Relaxed structures: WMo2Ni2

A uniaxial stress strained WMo2Ni2 along [001]. Positive strain is tensile. The atoms and the rest of the lattice relaxed, so that the only stress is the imposed one.

WMo2Ni2 (I4mm), -0.8% uniaxial strain along [001], relaxed in r2SCAN (VASP):
{"group": "I4mm", "cell": {"a": 3.135, "c": 13.824}, "sites": [["Mo", "2a", 0, 0, 0.3995], ["Mo", "2a", 0, 0, 0.788], ["Ni", "2a", 0, 0, 0.1936], ["Ni", "2a", 0, 0, 0.6063], ["W", "2a", 0, 0, 0.0126]]}

WMo2Ni2 (I4mm), -0.8% uniaxial strain along [001], relaxed in PBEsol (VASP):
{"group": "I4mm", "cell": {"a": 3.118, "c": 13.755}, "sites": [["Mo", "2a", 0, 0, 0.3993], ["Mo", "2a", 0, 0, 0.7883], ["Ni", "2a", 0, 0, 0.1939], ["Ni", "2a", 0, 0, 0.6062], ["W", "2a", 0, 0, 0.0122]]}

WMo2Ni2 (I4mm), -1.6% uniaxial strain along [001], relaxed in r2SCAN (VASP):
{"group": "I4mm", "cell": {"a": 3.142, "c": 13.713}, "sites": [["Mo", "2a", 0, 0, 0.3995], ["Mo", "2a", 0, 0, 0.788], ["Ni", "2a", 0, 0, 0.1937], ["Ni", "2a", 0, 0, 0.6062], ["W", "2a", 0, 0, 0.0126]]}

WMo2Ni2 (I4mm), -1.6% uniaxial strain along [001], relaxed in PBEsol (VASP):
{"group": "I4mm", "cell": {"a": 3.125, "c": 13.644}, "sites": [["Mo", "2a", 0, 0, 0.3993], ["Mo", "2a", 0, 0, 0.7883], ["Ni", "2a", 0, 0, 0.194], ["Ni", "2a", 0, 0, 0.6061], ["W", "2a", 0, 0, 0.0122]]}

WMo2Ni2 (I4mm), -2.4% uniaxial strain along [001], relaxed in r2SCAN (VASP):
{"group": "I4mm", "cell": {"a": 3.149, "c": 13.601}, "sites": [["Mo", "2a", 0, 0, 0.3995], ["Mo", "2a", 0, 0, 0.788], ["Ni", "2a", 0, 0, 0.1938], ["Ni", "2a", 0, 0, 0.6062], ["W", "2a", 0, 0, 0.0126]]}

WMo2Ni2 (I4mm), -2.4% uniaxial strain along [001], relaxed in PBEsol (VASP):
{"group": "I4mm", "cell": {"a": 3.132, "c": 13.533}, "sites": [["Mo", "2a", 0, 0, 0.3993], ["Mo", "2a", 0, 0, 0.7883], ["Ni", "2a", 0, 0, 0.1941], ["Ni", "2a", 0, 0, 0.606], ["W", "2a", 0, 0, 0.0122]]}

WMo2Ni2 (I4mm), -2.4% uniaxial strain along [001], other dimensions held, relaxed in r2SCAN (VASP):
{"group": "I4mm", "cell": {"a": 3.128, "c": 13.601}, "sites": [["Mo", "2a", 0, 0, 0.3994], ["Mo", "2a", 0, 0, 0.7879], ["Ni", "2a", 0, 0, 0.1937], ["Ni", "2a", 0, 0, 0.6063], ["W", "2a", 0, 0, 0.0126]]}

WMo2Ni2 (I4mm), -2.4% uniaxial strain along [001], other dimensions held, relaxed in PBEsol (VASP):
{"group": "I4mm", "cell": {"a": 3.111, "c": 13.533}, "sites": [["Mo", "2a", 0, 0, 0.3993], ["Mo", "2a", 0, 0, 0.7882], ["Ni", "2a", 0, 0, 0.194], ["Ni", "2a", 0, 0, 0.6062], ["W", "2a", 0, 0, 0.0122]]}
